Relaxed structures: HfMn3Pt12

One point defect at a time was put into HfMn3Pt12: Pt vacancy (site 2 of 5); Pt vacancy (site 3 of 5). The perfect cell has 32 atoms. Its lattice was held, and the atoms relaxed.

HfMn3Pt12 (P4/mmm), spin-polarized, relaxed in r2SCAN:
{"group": "P4/mmm", "cell": {"a": 3.94, "c": 15.706}, "sites": [["Hf", "1a", 0, 0, 0], ["Mn", "1b", 0, 0, 0.5], ["Mn", "2g", 0, 0, 0.255], ["Pt", "1c", 0.5, 0.5, 0], ["Pt", "1d", 0.5, 0.5, 0.5], ["Pt", "2h", 0.5, 0.5, 0.2525], ["Pt", "4i", 0, 0.5, 0.1281], ["Pt", "4i", 0, 0.5, 0.3768]]}

HfMn3Pt12 (P4/mmm), spin-polarized, relaxed in PBEsol:
{"group": "P4/mmm", "cell": {"a": 3.908, "c": 15.57}, "sites": [["Hf", "1a", 0, 0, 0], ["Mn", "1b", 0, 0, 0.5], ["Mn", "2g", 0, 0, 0.2551], ["Pt", "1c", 0.5, 0.5, 0], ["Pt", "1d", 0.5, 0.5, 0.5], ["Pt", "2h", 0.5, 0.5, 0.2532], ["Pt", "4i", 0, 0.5, 0.1291], ["Pt", "4i", 0, 0.5, 0.3771]]}

A neutral Pt vacancy (site 2 of 5) in HfMn3Pt12 (P4/mmm), 32-atom cell, spin-polarized, relaxed in r2SCAN:
{"group": "I4/mmm", "cell": {"a": 5.572, "c": 31.412}, "sites": [["Hf", "4d", 0, 0.5, 0.25], ["Mn", "4c", 0, 0.5, 0], ["Mn", "8g", 0, 0.5, 0.1216], ["Pt", "2a", 0, 0, 0], ["Pt", "4e", 0, 0, 0.123], ["Pt", "4e", 0, 0, 0.2505], ["Pt", "4e", 0, 0, 0.3773], ["Pt", "16m", 0.2463, 0.2463, 0.4398], ["Pt", "16m", 0.2495, 0.2495, 0.1856]]}

A neutral Pt vacancy (site 2 of 5) in HfMn3Pt12 (P4/mmm), 32-atom cell, spin-polarized, relaxed in PBEsol:
{"group": "I4/mmm", "cell": {"a": 5.527, "c": 31.14}, "sites": [["Hf", "4d", 0, 0.5, 0.25], ["Mn", "4c", 0, 0.5, 0], ["Mn", "8g", 0, 0.5, 0.1211], ["Pt", "2a", 0, 0, 0], ["Pt", "4e", 0, 0, 0.1226], ["Pt", "4e", 0, 0, 0.2503], ["Pt", "4e", 0, 0, 0.3778], ["Pt", "16m", 0.2465, 0.2465, 0.4403], ["Pt", "16m", 0.2497, 0.2497, 0.185]]}

A neutral Pt vacancy (site 3 of 5) in HfMn3Pt12 (P4/mmm), 32-atom cell, spin-polarized, relaxed in r2SCAN:
{"group": "I4mm", "cell": {"a": 5.572, "c": 31.412}, "sites": [["Hf", "4b", 0, 0.5, 0.001], ["Mn", "4b", 0, 0.5, 0.1272], ["Mn", "4b", 0, 0.5, 0.2492], ["Mn", "4b", 0, 0.5, 0.3727], ["Pt", "2a", 0, 0, 0.0015], ["Pt", "2a", 0, 0, 0.2489], ["Pt", "2a", 0, 0, 0.3735], ["Pt", "2a", 0, 0, 0.5001], ["Pt", "2a", 0, 0, 0.6265], ["Pt", "2a", 0, 0, 0.7494], ["Pt", "2a", 0, 0, 0.874], ["Pt", "8c", 0.2465, 0.2465, 0.1871], ["Pt", "8c", 0.2481, 0.2481, 0.0653], ["Pt", "8c", 0.2498, 0.2498, 0.8112], ["Pt", "8c", 0.2499, 0.2499, 0.9363]]}

A neutral Pt vacancy (site 3 of 5) in HfMn3Pt12 (P4/mmm), 32-atom cell, spin-polarized, relaxed in PBEsol:
{"group": "I4mm", "cell": {"a": 5.527, "c": 31.14}, "sites": [["Hf", "4b", 0, 0.5, 0.0012], ["Mn", "4b", 0, 0.5, 0.1274], ["Mn", "4b", 0, 0.5, 0.2488], ["Mn", "4b", 0, 0.5, 0.3725], ["Pt", "2a", 0, 0, 0.0017], ["Pt", "2a", 0, 0, 0.2487], ["Pt", "2a", 0, 0, 0.3733], ["Pt", "2a", 0, 0, 0.5005], ["Pt", "2a", 0, 0, 0.6267], ["Pt", "2a", 0, 0, 0.7492], ["Pt", "2a", 0, 0, 0.8735], ["Pt", "8c", 0.2468, 0.2468, 0.1869], ["Pt", "8c", 0.2478, 0.2478, 0.0662], ["Pt", "8c", 0.2498, 0.2498, 0.936], ["Pt", "8c", 0.2499, 0.2499, 0.8109]]}
